Monoclinic TiSn4Se10 from first principles

The starting structure is that of SnSe2 (P-3m1), with 1/5 of the Sn replaced by Ti in one ordered arrangement.

The geometry is from HSE06+D3 (VASP, 450 eV cutoff) under symmetry constraints. Single-point runs followed with r2SCAN (our DFT code) and the hybrid HISS (our DFT code). Values from r2SCAN+D3(BJ) (our DFT code) follow a separate relaxation.

Computing times, on virtual CPUs of a shared AMD EPYC server
Method | k-points | One run
HSE06+D3 (VASP) | 3×2×3 | not given
r2SCAN+D3(BJ) (our DFT code) | 9×4×9 | 2 min on 4 CPUs
r2SCAN (our DFT code) | 9×4×9 | 1.7 min on 4 CPUs
HISS (our DFT code) | 5×2×5 | 62 s on 6 CPUs
One run is the wall time to compute the 15-atom cell from scratch, at fixed geometry with those k-points, plus any analysis of its bands, orbitals and charges, which differs between methods. Semilocal runs correct the energies, forces and stresses of HSE06+D3 (VASP) for a coarse k-mesh, and a single run's time leaves them out.

HSE06+D3 (VASP): In tests on layered crystals, this functional mostly had a layer's own lattice within 1%, but put the layers 2 to 3% too far apart. HISS is a doubly range-separated hybrid on PBE, with exact exchange only at middle range. The HSE06+D3 k-mesh is coarse, which can put its gap about 0.1 eV off.

The crystal is monoclinic (C2/m). Its primitive cell in POSCAR format:
TiSn4Se10
1.0
0 3.7612 0
-2.0641 0 8.9244
11.6017 -1.8806 -0.1068
Ti Se Sn
1 10 4
Direct
0.5 0 0
0.5143 0.7282 0.0286
0.8846 0.4805 0.7693
0.1154 0.5195 0.2307
0.4857 0.2718 0.9714
0.7165 0.318 0.433
0.0775 0.0813 0.155
0.3181 0.117 0.6362
0.6819 0.883 0.3638
0.9225 0.9187 0.845
0.2835 0.682 0.567
0.3006 0.4 0.6012
0.9019 0.198 0.8039
0.0981 0.802 0.1961
0.6994 0.6 0.3988

Property | Method and value
Band gap (eV) | HSE06+D3 gives 0.79, r2SCAN+D3(BJ) gives 0.31, r2SCAN gives 0.35, HISS gives 1.00
Formation energy (eV/atom) | r2SCAN+D3(BJ) gives −0.583
Volume per atom (Å³) | HSE06+D3 gives 25.91, r2SCAN+D3(BJ) gives 25.58

Local-orbital LDA in the program GPAW disagrees on the band gap, giving 0.00 eV. rVV10 in our DFT code disagrees on the band gap, giving 0.00 eV.

At 0 K, rVV10 in our DFT code finds it unstable, with imaginary vibration at the zone centre (down to 97i cm⁻¹).